Relaxed structures: BaCaN4

One point defect at a time was put into BaCaN4: Ca vacancy; Ca-on-Ba antisite; Ca interstitial. The perfect cell has 24 atoms. Its lattice was held, and the atoms relaxed.

A neutral Ca vacancy in BaCaN4 (C2), 24-atom cell, relaxed in r2SCAN:
23
Lattice="6.6662 -4.1567 0.0055 -6.6662 -4.1567 -0.0055 1.6851 -4.1567 -6.7179" pbc="T T T"
Ba -1.699 -6.247 -6.639
N 2.568 -10.469 -5.162
N 5.998 -8.544 -5.158
N 2.689 -6.435 -5.177
N -0.588 -8.568 -5.132
N 3.039 -9.572 -4.521
N -0.122 -7.676 -4.502
N 6.479 -7.606 -4.516
N 3.166 -5.559 -4.506
Ca 4.176 -7.879 -3.356
Ca 0.884 -5.865 -3.381
Ca 0.801 -10.022 -3.336
N 1.872 -7.606 -2.196
N 5.185 -5.559 -2.206
N -1.354 -5.415 -2.197
N 1.807 -3.519 -2.216
N -0.883 -6.312 -1.556
N -4.313 -4.387 -1.56
N 2.273 -4.411 -1.586
N -1.004 -2.279 -1.541
Ba -3.283 -6.247 -0.084
Ba 0 -8.223 0
Ba 0 -4.061 0

A neutral Ca vacancy in BaCaN4 (C2), 24-atom cell, relaxed in PBEsol:
23
Lattice="6.5956 -4.1114 0.0073 -6.5956 -4.1114 -0.0073 1.6654 -4.1114 -6.6471" pbc="T T T"
Ba -1.684 -6.184 -6.572
N 2.542 -10.367 -5.109
N -0.592 -8.481 -5.085
N 5.936 -8.458 -5.106
N 2.668 -6.369 -5.122
N 3.016 -9.465 -4.47
N -0.121 -7.584 -4.458
N 6.42 -7.519 -4.467
N 3.148 -5.486 -4.456
Ca 0.793 -9.905 -3.3
Ca 4.13 -7.781 -3.32
Ca 0.872 -5.793 -3.347
N 1.841 -7.519 -2.172
N 5.112 -5.486 -2.184
N -1.351 -5.354 -2.177
N 1.786 -3.473 -2.189
N 2.258 -4.37 -1.563
N -0.877 -6.255 -1.538
N -4.271 -4.346 -1.541
N -1.003 -2.258 -1.525
Ba -3.246 -6.184 -0.082
Ba 0 -8.14 0
Ba 0 -4.023 0

A neutral Ca-on-Ba antisite in BaCaN4 (C2), 24-atom cell, relaxed in r2SCAN:
24
Lattice="6.6662 -4.1567 0.0055 -6.6662 -4.1567 -0.0055 1.6851 -4.1567 -6.7179" pbc="T T T"
Ba 1.668 -4.136 -6.673
N -0.717 -8.608 -5.329
N 5.869 -8.315 -5.237
N 2.795 -6.467 -5.229
N 2.665 -10.602 -5.138
N -0.186 -7.722 -4.62
N 6.361 -7.437 -4.561
N 3.156 -9.674 -4.508
N 3.212 -5.564 -4.509
Ca 0.843 -9.915 -3.359
Ca -2.441 -7.925 -3.383
Ca 0.843 -6.125 -3.359
Ca 4.126 -7.925 -3.335
N -1.527 -5.564 -2.208
N 5.196 -5.517 -2.205
N 1.99 -3.281 -2.151
N 1.871 -7.722 -2.098
N -0.98 -2.289 -1.58
N -1.11 -6.467 -1.488
N 2.482 -4.159 -1.475
N -4.265 -4.451 -1.394
Ba 3.333 -6.173 0.003
Ca -3.333 -6.039 -0.003
Ba 0.017 -4.136 -0.045

A neutral Ca-on-Ba antisite in BaCaN4 (C2), 24-atom cell, relaxed in PBEsol:
24
Lattice="6.5956 -4.1114 0.0073 -6.5956 -4.1114 -0.0073 1.6654 -4.1114 -6.6471" pbc="T T T"
Ba 1.645 -4.095 -6.603
N -0.709 -8.519 -5.274
N 5.81 -8.24 -5.185
N 2.76 -6.401 -5.179
N 2.638 -10.494 -5.091
N -0.181 -7.631 -4.569
N 3.13 -9.564 -4.459
N 6.306 -7.354 -4.515
N 3.185 -5.492 -4.469
Ca 0.833 -9.807 -3.324
Ca -2.424 -7.83 -3.347
Ca 4.089 -7.83 -3.3
Ca 0.833 -6.035 -3.324
N -1.52 -5.492 -2.178
N 5.131 -5.453 -2.181
N 1.847 -7.631 -2.078
N 1.955 -3.242 -2.125
N -0.972 -2.271 -1.556
N -1.094 -6.401 -1.468
N 2.451 -4.129 -1.455
N -4.221 -4.407 -1.38
Ba 3.298 -6.107 0.004
Ca -3.298 -5.989 -0.004
Ba 0.02 -4.095 -0.044

A neutral Ca interstitial in BaCaN4 (C2), 24-atom cell, relaxed in r2SCAN:
25
Lattice="6.6662 -4.1567 0.0055 -6.6662 -4.1567 -0.0055 1.6851 -4.1567 -6.7179" pbc="T T T"
Ba -1.523 -10.385 -6.696
Ba 5.122 -10.123 -6.696
N 2.832 -10.674 -5.655
N -0.655 -8.481 -5.287
N 2.736 -6.48 -5.128
N -0.301 -4.207 -4.968
N 3.078 -9.851 -4.681
N -0.144 -7.529 -4.647
N 3.042 -5.444 -4.551
N 6.278 -7.22 -4.38
Ca 1.775 -3.49 -4.036
Ca 4.231 -8.098 -3.463
Ca -2.194 -7.815 -3.391
Ca 0.87 -6.086 -3.357
Ca 0.554 -9.513 -3.311
N -1.368 -5.67 -2.277
N 2.098 -7.605 -2.212
N 5.077 -5.497 -2.209
N 1.646 -2.805 -1.897
N 2.205 -3.944 -1.747
N -1.125 -2.351 -1.688
N -0.892 -6.618 -1.636
N -3.991 -4.267 -1.519
Ba -6.455 -4.337 -0.304
Ba -0.006 -4.165 -0.038

A neutral Ca interstitial in BaCaN4 (C2), 24-atom cell, relaxed in PBEsol:
25
Lattice="6.5956 -4.1114 0.0073 -6.5956 -4.1114 -0.0073 1.6654 -4.1114 -6.6471" pbc="T T T"
Ba -1.511 -10.276 -6.626
N 2.799 -10.549 -5.598
N -0.649 -8.386 -5.241
N 2.697 -6.421 -5.083
N -0.333 -4.154 -4.944
N 3.044 -9.732 -4.628
N -0.145 -7.432 -4.607
N 3.018 -5.389 -4.499
N 6.208 -7.134 -4.337
Ca 1.753 -3.469 -3.999
Ca 4.172 -7.99 -3.413
Ca -2.173 -7.741 -3.351
Ca 0.581 -9.398 -3.277
Ca 0.856 -6.016 -3.305
N 2.064 -7.51 -2.167
N -1.367 -5.595 -2.245
N 5.037 -5.451 -2.199
N 1.641 -2.773 -1.883
N 2.197 -3.91 -1.718
N -1.093 -2.35 -1.672
N -0.89 -6.545 -1.607
N -3.955 -4.235 -1.485
Ba -6.4 -4.299 -0.301
Ba 3.407 -5.898 0.002
Ba 0 -4.121 -0.04
